La3GdY4Bi4 (C2/m)

La3GdY4Bi4 was built from LaYBi (I4/mmm) by replacing 25% of the La by Gd in an ordered pattern.

How was it computed?
We optimised the atoms and lattice with plane-wave PBEsol, keeping the symmetry. For comparison we relaxed it with the hybrid HSE06 and the machine-learned potential SevenNet-0.

Computing times, on virtual CPUs of a shared AMD EPYC server
Method | k-points | One run
PBEsol | 5×5×5 | 1.7 min on 2 CPUs
r2SCAN | 5×5×5 | 4 min on 2 CPUs
HSE06 | 5×5×5 | 3.7 min on 16 CPUs
SevenNet-0 | n/a | under 1 s on 1 CPU
One run is the wall time to compute the 12-atom cell from scratch, at fixed geometry with those k-points, plus any analysis of its bands, orbitals and charges, which differs between methods.

PBEsol: Without U the 4f levels lie too near the Fermi level. HSE06: An open 4f shell can settle in one of several states, which need not be the lowest. HSE06 tends to make a metal's bands too wide and its moments too large, so a GGA is often nearer to measurement. Bulk La3GdY4Bi4 was computed with parallel spins. At its relaxed geometry under PBEsol, the lower of two antiparallel starts ends within 15 meV per magnetic atom, so the true order is left open.

Where are the atoms?
The crystal is monoclinic (C2/m). Its primitive cell in extended XYZ format, in Å:
12
Lattice="-4.444 4.4775 0 -4.4456 -4.479 0 2.2228 2.2395 8.847" pbc="T T T"
Y 0.003 0.014 3.172
Y -4.448 -0.015 3.172
Y -2.225 2.224 5.675
Y -2.22 -2.225 5.675
Gd -4.444 2.238 0
La -4.445 -2.24 0
La -2.222 0 0
La -6.667 -0.001 0
Bi -4.418 4.479 6.303
Bi -4.471 -0.002 6.303
Bi -2.248 2.237 2.544
Bi -6.641 2.24 2.544

What does the calculation predict?
Method | Formation energy (eV/atom) | Spin moment per atom (μB) | Volume per atom (Å³) | Bulk modulus (GPa)
PBEsol | −0.730 | 0.61 | 29.35 | 58
HSE06 | −0.811 | 0.71 | 30.67 | n/a
SevenNet-0 | −0.672 | n/a | 31.04 | 55

It has no band gap in PBEsol, and the states at the Fermi level are mainly Y d and La d. It has none in HSE06 either.

What is known of its stability?
At 0 K, PBEsol finds no imaginary vibration at the zone centre. Its PBEsol energy of mixing from LaYBi and GdYBi in the I4/mmm structure is +7 meV/atom.